Computed properties of YPdZnGe2 (I-4m2)

This crystal was derived from YPdZnSi2 (I-4m2) by replacing Si by Ge.

Method
The geometry is from r2SCAN (500 eV cutoff) under symmetry constraints. Values from PBEsol follow a separate relaxation.

Computing times, on virtual CPUs of a shared Intel Xeon server
Method | k-points | One run
r2SCAN | 9×9×9 | 92 s on 1 CPU
PBEsol | 9×9×9 | 54 s on 1 CPU
r2SCAN+SOC | 9×9×9 | 3.4 min on 1 CPU
HSE06 | 7×7×7 | 87 s on 4 CPUs
One run is the wall time to compute the 5-atom cell from scratch, at fixed geometry with those k-points, plus any analysis of its bands, orbitals and charges, which differs between methods.

The plasma energy is the unscreened one, from the bands' slopes on the Fermi surface, which was sampled on a fine grid of its own, and not on the k-mesh. It is not the plasmon's energy, which is shifted by transitions between bands. Among metals that have been measured, Drude fits to optical data mostly come within 10% of such values for simple and noble metals. They are up to about 40% lower for transition metals and their compounds, and lower still for strongly correlated ones. The mean over directions is a root mean square. The resistivity is only the part that phonons cause in a perfect, ordered crystal, by the Boltzmann equation with harmonic phonons and no thermal expansion. In tests, half of 74 compounds measured 1.1 to 2 times r2SCAN's value, or 1.2 to 2.1 times PBEsol's, in part from their defects. A quarter measured more, carbides often several times as much, and a few about a third less than was computed. The mean over directions is the inverse of the mean conductivity, and is near a polycrystal's value.

Structure
The crystal is tetragonal (I-4m2). Its primitive cell in JSON:
{"lattice_angstrom": [[-4.086, 0.0, 0.0], [0.0, 4.086, 0.0], [2.043, -2.043, -5.3783]], "species": ["Ge", "Ge", "Zn", "Y", "Pd"], "fractional": [[0.6128, 0.6128, 0.2256], [0.3872, 0.3872, 0.7744], [0.75, 0.25, 0.5], [0.0, 0.0, 0.0], [0.25, 0.75, 0.5]]}

Stability
At 0 K, r2SCAN finds no imaginary vibration in a supercell of 320 atoms.

Properties
Formation energy (eV/atom): r2SCAN gives −0.699, PBEsol gives −0.703
Volume per atom (Å³): r2SCAN gives 17.96, PBEsol gives 17.55
Resistivity from phonons at 300 K (mean over directions), in μΩ cm: r2SCAN gives 19.8, PBEsol gives 18.5
Drude plasma energy (mean over directions), in eV: r2SCAN gives 4.33, PBEsol gives 4.21

It has no band gap in r2SCAN. It has none in HSE06 either.